Relaxed structures: BAs

Films of BAs with (110) faces were cut to different thicknesses. Each has the bulk's composition, and bare surfaces. The in-plane lattice was held at the bulk's, and all atoms relaxed.

The (110) surface of BAs (F-43m), 8.5 Å film, relaxed in PBE (GPAW):
10
Lattice="4.8131 0 0 0 3.4034 0 0 0 19.8115" pbc="T T F"
As 1.181 0 6.32
B 2.183 1.702 6.878
B 0.08 0 8.185
As 3.708 1.702 8.194
As 1.271 0 9.906
B 2.473 1.702 9.906
B 0.08 0 11.627
As 3.708 1.702 11.618
B 2.183 1.702 12.934
As 1.181 0 13.492

The (110) surface of BAs (F-43m), 11.9 Å film, relaxed in PBE (GPAW):
14
Lattice="4.8131 0 0 0 3.4034 0 0 0 23.2173" pbc="T T F"
As 1.162 0 6.325
B 2.163 1.702 6.882
B 0.054 0 8.187
As 3.685 1.702 8.199
As 1.253 0 9.894
B 2.454 1.702 9.916
B 0.058 0 11.609
As 3.668 1.702 11.609
As 1.253 0 13.323
B 2.454 1.702 13.301
B 0.054 0 15.031
As 3.685 1.702 15.019
B 2.163 1.702 16.336
As 1.162 0 16.892

The (110) surface of BAs (F-43m), 15.3 Å film, relaxed in PBE (GPAW):
18
Lattice="4.8131 0 0 0 3.4034 0 0 0 26.6231" pbc="T T F"
As 1.15 0 6.326
B 2.151 1.702 6.883
B 0.042 0 8.188
As 3.673 1.702 8.2
As 1.241 0 9.894
B 2.442 1.702 9.917
B 0.044 0 11.607
As 3.654 1.702 11.611
As 1.246 0 13.312
B 2.448 1.702 13.312
B 0.044 0 15.017
As 3.654 1.702 15.012
As 1.241 0 16.729
B 2.442 1.702 16.706
B 0.042 0 18.436
As 3.673 1.702 18.424
B 2.151 1.702 19.741
As 1.15 0 20.297
